Relaxed structures: Bi4SOSe2Cl4

A uniaxial stress strained Bi4SOSe2Cl4 along [001]. Positive strain is tensile. Indices refer to the conventional cell of the ordered crystal (Cm). The atoms and the rest of the lattice relaxed, so that the only stress is the imposed one.

Bi4SOSe2Cl4 (Cm), +1.5% uniaxial strain along [001], relaxed in r2SCAN+D3(BJ) (our DFT code):
{"group": "Cm", "cell": {"a": 22.879, "b": 3.938, "c": 7.644, "beta": 108.1}, "sites": [["Bi", "2a", 0.0037, 0.5, 0.4981], ["Bi", "2a", 0.0323, 0, 0.9388], ["Bi", "2a", 0.2265, 0, 0.5818], ["Bi", "2a", 0.2456, 0.5, 0.1132], ["Cl", "2a", 0.1549, 0.5, 0.2685], ["Cl", "2a", 0.165, 0, 0.8922], ["Cl", "2a", 0.4317, 0.5, 0.6686], ["Cl", "2a", 0.4629, 0, 0.0706], ["O", "2a", 0.044, 0.5, 0.798], ["S", "2a", 0.0717, 0, 0.4549], ["Se", "2a", 0.2984, 0.5, 0.7949], ["Se", "2a", 0.3083, 0, 0.3655]]}

Bi4SOSe2Cl4 (Cm), +1.5% uniaxial strain along [001], relaxed in rVV10 (our DFT code):
{"group": "Cm", "cell": {"a": 23.178, "b": 4.03, "c": 7.423, "beta": 108.56}, "sites": [["Bi", "2a", 0.254, 0, 0.8993], ["Bi", "2a", 0.2677, 0.5, 0.4183], ["Bi", "2a", 0.4705, 0.5, 0.0397], ["Bi", "2a", 0.4971, 0, 0.5015], ["Cl", "2a", 0.0489, 0.5, 0.9353], ["Cl", "2a", 0.0706, 0, 0.3443], ["Cl", "2a", 0.3373, 0.5, 0.1216], ["Cl", "2a", 0.3427, 0, 0.7114], ["O", "2a", 0.4552, 0, 0.1813], ["S", "2a", 0.4316, 0.5, 0.5681], ["Se", "2a", 0.186, 0.5, 0.6439], ["Se", "2a", 0.1931, 0, 0.1902]]}

Bi4SOSe2Cl4 (Cm), +1.5% uniaxial strain along [001], relaxed in LDA (CP2K):
{"group": "Cm", "cell": {"a": 22.288, "b": 3.927, "c": 7.339, "beta": 109.08}, "sites": [["Bi", "2a", 0.254, 0, 0.6109], ["Bi", "2a", 0.2701, 0.5, 0.1209], ["Bi", "2a", 0.4674, 0.5, 0.8979], ["Bi", "2a", 0.4979, 0, 0.4944], ["Cl", "2a", 0.0466, 0.5, 0.1561], ["Cl", "2a", 0.0715, 0, 0.801], ["Cl", "2a", 0.3381, 0.5, 0.5537], ["Cl", "2a", 0.3465, 0, 0.9713], ["O", "2a", 0.453, 0, 0.7222], ["S", "2a", 0.4301, 0.5, 0.295], ["Se", "2a", 0.186, 0.5, 0.7351], ["Se", "2a", 0.1936, 0, 0.1964]]}

Bi4SOSe2Cl4 (Cm), +3% uniaxial strain along [001], relaxed in r2SCAN+D3(BJ) (our DFT code):
{"group": "Cm", "cell": {"a": 22.781, "b": 3.93, "c": 7.757, "beta": 108.24}, "sites": [["Bi", "2a", 0.0037, 0.5, 0.4989], ["Bi", "2a", 0.0327, 0, 0.9341], ["Bi", "2a", 0.226, 0, 0.5825], ["Bi", "2a", 0.2455, 0.5, 0.1164], ["Cl", "2a", 0.1541, 0.5, 0.2638], ["Cl", "2a", 0.1653, 0, 0.8943], ["Cl", "2a", 0.4313, 0.5, 0.6687], ["Cl", "2a", 0.4652, 0, 0.0718], ["O", "2a", 0.0438, 0.5, 0.794], ["S", "2a", 0.0724, 0, 0.4595], ["Se", "2a", 0.2973, 0.5, 0.7938], ["Se", "2a", 0.3077, 0, 0.3672]]}

Bi4SOSe2Cl4 (Cm), +3% uniaxial strain along [001], relaxed in rVV10 (our DFT code):
{"group": "Cm", "cell": {"a": 22.927, "b": 4.024, "c": 7.532, "beta": 108.77}, "sites": [["Bi", "2a", 0.0032, 0.5, 0.5004], ["Bi", "2a", 0.0309, 0, 0.9576], ["Bi", "2a", 0.2297, 0, 0.5792], ["Bi", "2a", 0.2467, 0.5, 0.1028], ["Cl", "2a", 0.1555, 0.5, 0.2793], ["Cl", "2a", 0.1627, 0, 0.8816], ["Cl", "2a", 0.4296, 0.5, 0.6595], ["Cl", "2a", 0.4535, 0, 0.0677], ["O", "2a", 0.0451, 0.5, 0.8155], ["S", "2a", 0.0697, 0, 0.4375], ["Se", "2a", 0.3049, 0.5, 0.8049], ["Se", "2a", 0.3137, 0, 0.3591]]}

Bi4SOSe2Cl4 (Cm), +3% uniaxial strain along [001], relaxed in LDA (CP2K):
{"group": "Cm", "cell": {"a": 22.178, "b": 3.917, "c": 7.447, "beta": 109.58}, "sites": [["Bi", "2a", 0.2538, 0, 0.8957], ["Bi", "2a", 0.2712, 0.5, 0.4203], ["Bi", "2a", 0.4668, 0.5, 0.0395], ["Bi", "2a", 0.4977, 0, 0.4997], ["Cl", "2a", 0.0448, 0.5, 0.9344], ["Cl", "2a", 0.0715, 0, 0.3395], ["Cl", "2a", 0.338, 0.5, 0.1214], ["Cl", "2a", 0.3476, 0, 0.728], ["O", "2a", 0.4531, 0, 0.1863], ["S", "2a", 0.4294, 0.5, 0.562], ["Se", "2a", 0.1864, 0.5, 0.6352], ["Se", "2a", 0.1947, 0, 0.1929]]}

Bi4SOSe2Cl4 (Cm), +4.5% uniaxial strain along [001], relaxed in r2SCAN+D3(BJ) (our DFT code):
{"group": "Cm", "cell": {"a": 22.694, "b": 3.924, "c": 7.871, "beta": 108.39}, "sites": [["Bi", "2a", 0.2546, 0, 0.8806], ["Bi", "2a", 0.2744, 0.5, 0.4172], ["Bi", "2a", 0.467, 0.5, 0.0699], ["Bi", "2a", 0.4962, 0, 0.4997], ["Cl", "2a", 0.0327, 0.5, 0.9274], ["Cl", "2a", 0.0691, 0, 0.3314], ["Cl", "2a", 0.3343, 0.5, 0.1036], ["Cl", "2a", 0.3466, 0, 0.7405], ["O", "2a", 0.4564, 0, 0.2094], ["S", "2a", 0.4269, 0.5, 0.5361], ["Se", "2a", 0.1929, 0.5, 0.6316], ["Se", "2a", 0.2037, 0, 0.2076]]}

Bi4SOSe2Cl4 (Cm), +4.5% uniaxial strain along [001], relaxed in rVV10 (our DFT code):
{"group": "Cm", "cell": {"a": 22.73, "b": 4.018, "c": 7.642, "beta": 108.93}, "sites": [["Bi", "2a", 0.2529, 0, 0.8951], ["Bi", "2a", 0.2718, 0.5, 0.4222], ["Bi", "2a", 0.4682, 0.5, 0.0459], ["Bi", "2a", 0.4967, 0, 0.498], ["Cl", "2a", 0.0444, 0.5, 0.9298], ["Cl", "2a", 0.0706, 0, 0.3382], ["Cl", "2a", 0.3371, 0.5, 0.1159], ["Cl", "2a", 0.3458, 0, 0.7273], ["O", "2a", 0.4549, 0, 0.1879], ["S", "2a", 0.4293, 0.5, 0.5574], ["Se", "2a", 0.1866, 0.5, 0.6391], ["Se", "2a", 0.1967, 0, 0.1981]]}

Bi4SOSe2Cl4 (Cm), +4.5% uniaxial strain along [001], relaxed in LDA (CP2K):
{"group": "Cm", "cell": {"a": 22.049, "b": 3.907, "c": 7.555, "beta": 109.77}, "sites": [["Bi", "2a", 0.0024, 0.5, 0.5018], ["Bi", "2a", 0.0336, 0, 0.9571], ["Bi", "2a", 0.228, 0, 0.5791], ["Bi", "2a", 0.2465, 0.5, 0.1061], ["Cl", "2a", 0.1517, 0.5, 0.2672], ["Cl", "2a", 0.1623, 0, 0.88], ["Cl", "2a", 0.4282, 0.5, 0.6621], ["Cl", "2a", 0.457, 0, 0.0679], ["O", "2a", 0.0468, 0.5, 0.8109], ["S", "2a", 0.0712, 0, 0.4415], ["Se", "2a", 0.3042, 0.5, 0.8054], ["Se", "2a", 0.3133, 0, 0.366]]}

Bi4SOSe2Cl4 (Cm), +4.5% uniaxial strain along [001], other dimensions held, relaxed in r2SCAN+D3(BJ) (our DFT code):
{"group": "Cm", "cell": {"a": 23.129, "b": 3.945, "c": 7.87, "beta": 108.83}, "sites": [["Bi", "2a", 0.2563, 0, 0.8768], ["Bi", "2a", 0.2747, 0.5, 0.4133], ["Bi", "2a", 0.467, 0.5, 0.0752], ["Bi", "2a", 0.495, 0, 0.5038], ["Cl", "2a", 0.0298, 0.5, 0.931], ["Cl", "2a", 0.0679, 0, 0.3362], ["Cl", "2a", 0.3344, 0.5, 0.1013], ["Cl", "2a", 0.3462, 0, 0.7373], ["O", "2a", 0.4563, 0, 0.213], ["S", "2a", 0.4269, 0.5, 0.5361], ["Se", "2a", 0.1955, 0.5, 0.6271], ["Se", "2a", 0.2049, 0, 0.2038]]}

Bi4SOSe2Cl4 (Cm), +4.5% uniaxial strain along [001], other dimensions held, relaxed in rVV10 (our DFT code):
{"group": "Cm", "cell": {"a": 23.617, "b": 4.034, "c": 7.642, "beta": 108.83}, "sites": [["Bi", "2a", 0.2559, 0, 0.6204], ["Bi", "2a", 0.2712, 0.5, 0.1265], ["Bi", "2a", 0.4696, 0.5, 0.8837], ["Bi", "2a", 0.4945, 0, 0.485], ["Cl", "2a", 0.0407, 0.5, 0.1468], ["Cl", "2a", 0.0686, 0, 0.7934], ["Cl", "2a", 0.3369, 0.5, 0.5607], ["Cl", "2a", 0.3433, 0, 0.9699], ["O", "2a", 0.4553, 0, 0.717], ["S", "2a", 0.4291, 0.5, 0.2998], ["Se", "2a", 0.1911, 0.5, 0.7466], ["Se", "2a", 0.1987, 0, 0.205]]}

Bi4SOSe2Cl4 (Cm), +4.5% uniaxial strain along [001], other dimensions held, relaxed in LDA (CP2K):
{"group": "Cm", "cell": {"a": 22.535, "b": 3.939, "c": 7.556, "beta": 109.3}, "sites": [["Bi", "2a", 0.2556, 0, 0.6202], ["Bi", "2a", 0.2736, 0.5, 0.1278], ["Bi", "2a", 0.4661, 0.5, 0.8839], ["Bi", "2a", 0.4954, 0, 0.4906], ["Cl", "2a", 0.0386, 0.5, 0.1435], ["Cl", "2a", 0.0695, 0, 0.7985], ["Cl", "2a", 0.3376, 0.5, 0.559], ["Cl", "2a", 0.3476, 0, 0.9663], ["O", "2a", 0.4527, 0, 0.7132], ["S", "2a", 0.4283, 0.5, 0.2989], ["Se", "2a", 0.1906, 0.5, 0.75], ["Se", "2a", 0.1992, 0, 0.203]]}
